Crystal record: SnZr3O4F6 (Fm-3m)

This crystal was modelled from PbZr3O4F6 (Fm-3m) by replacing Pb by Sn.

Structure relaxed by PBEsol in the program VASP. Also run on that structure: the hybrid HSE06@PBE (GPAW). Relaxed separately: the machine-learned potential SevenNet-0.

Computing times, on virtual CPUs of a shared server
Method | k-points | One run
PBEsol (VASP) | 4×4×4 | not given
HSE06@PBE (GPAW) | 2×2×2 | 5.2 min on 8 CPUs
SevenNet-0 | n/a | 1 s on 1 CPU
One run is the wall time to compute the 28-atom cell from scratch, at fixed geometry with those k-points, plus any analysis of its bands, orbitals and charges, which differs between methods.

data_SnZr3O4F6
_symmetry_space_group_name_H-M 'Fm-3m'
_symmetry_Int_Tables_number 225
_cell_length_a 10.872
_cell_length_b 10.872
_cell_length_c 10.872
_cell_angle_alpha 90
_cell_angle_beta 90
_cell_angle_gamma 90
loop_
_atom_site_label
_atom_site_fract_x
_atom_site_fract_y
_atom_site_fract_z
O1 0.1171 0.1171 0.1171
F1 0 0.1641 0.3359
Zr1 0 0 0.2236
Sn1 0.25 0.25 0.25

Zr has 4 F at 2.16 and 4 O at 2.14 Å; Sn has 4 O at 2.50 Å.

Property | Method and value
Band gap (eV) | PBEsol gives 2.10, HSE06@PBE gives 3.44
Formation energy (eV/atom) | PBEsol gives −3.386, SevenNet-0 gives −3.244
Volume per atom (Å³) | PBEsol gives 11.47, SevenNet-0 gives 12.05
Harmonic-mean electron mass (m_e) | PBEsol gives 0.962
Harmonic-mean hole mass (m_e) | PBEsol gives 0.82

In PBEsol the gap is indirect; the valence edge is mainly O p and Sn s; the conduction edge is mainly Zr d and Sn p.

At 0 K, SevenNet-0 finds it unstable, with imaginary vibration at the zone centre (down to 44i cm⁻¹).